Relaxed structures: Cd3B2Ge3C2

In Cd3B2Ge3C2, every Ge atom was replaced by Si, Sn or Pb. Each began in the structure of Cd3B2Ge3C2, and the atoms and the lattice relaxed within its symmetry.

Cd3B2Ge3C2 (P-6m2), unstable to distortion according to a learned potential, relaxed in PBE (VASP) (doubtful):
{"group": "P-6m2", "cell": {"a": 3.628, "c": 14.028}, "sites": [["B", "2g", 0, 0, 0.2008], ["C", "1c", "1/3", "2/3", 0], ["C", "1f", "2/3", "1/3", 0.5], ["Cd", "1a", 0, 0, 0], ["Cd", "2i", "2/3", "1/3", 0.3182], ["Ge", "1b", 0, 0, 0.5], ["Ge", "2h", "1/3", "2/3", 0.1557]]}

Cd3B2Pb3C2 (P-6m2), held on the lattice of Cd3B2Ge3C2, relaxed in PBE (VASP):
{"group": "P-6m2", "cell": {"a": 3.627, "c": 14.033}, "sites": [["B", "2g", 0, 0, 0.2537], ["C", "1c", "1/3", "2/3", 0], ["C", "1f", "2/3", "1/3", 0.5], ["Cd", "1a", 0, 0, 0], ["Cd", "2i", "2/3", "1/3", 0.3308], ["Pb", "1b", 0, 0, 0.5], ["Pb", "2h", "1/3", "2/3", 0.1695]]}
